Relaxed structures: BP

One point defect at a time was put into BP: P vacancy; B-on-P antisite. The perfect cell has 36 atoms. Its lattice was held, and the atoms relaxed.

A neutral P vacancy in BP (P63mc), 36-atom cell, spin-polarized, relaxed in PBE (GPAW):
{"group": "R3m", "cell": {"a": 9.601, "c": 15.92}, "sites": [["B", "3a", 0, 0, 0.0554], ["B", "3a", 0, 0, 0.3898], ["B", "3a", 0, 0, 0.7292], ["B", "9b", 0.2134, 0.4268, 0.2194], ["B", "9b", 0.2221, 0.4442, 0.8889], ["B", "9b", 0.2222, 0.4444, 0.5548], ["B", "18c", 0, 0.3334, 0.7221], ["P", "3a", 0, 0, 0.2649], ["P", "3a", 0, 0, 0.9304], ["P", "9b", 0.2215, 0.1107, 0.7622], ["P", "9b", 0.2222, 0.1111, 0.0976], ["P", "9b", 0.2222, 0.4444, 0.0984], ["P", "18c", 0.0013, 0.3317, 0.5978]]}

A neutral B-on-P antisite in BP (P63mc), 36-atom cell, spin-polarized, relaxed in PBE (GPAW):
{"group": "R3m", "cell": {"a": 9.601, "c": 15.92}, "sites": [["B", "3a", 0, 0, 0.0553], ["B", "3a", 0, 0, 0.3876], ["B", "3a", 0, 0, 0.6016], ["B", "3a", 0, 0, 0.7129], ["B", "9b", 0.2069, 0.1035, 0.5569], ["B", "9b", 0.2221, 0.4442, 0.8885], ["B", "9b", 0.2221, 0.1111, 0.888], ["B", "18c", 0.0003, 0.333, 0.3887], ["P", "3a", 0, 0, 0.2639], ["P", "3a", 0, 0, 0.9309], ["P", "9b", 0.2191, 0.1096, 0.763], ["P", "9b", 0.2203, 0.1102, 0.4326], ["P", "9b", 0.2221, 0.4442, 0.7643], ["P", "18c", 0.0003, 0.3299, 0.5976]]}
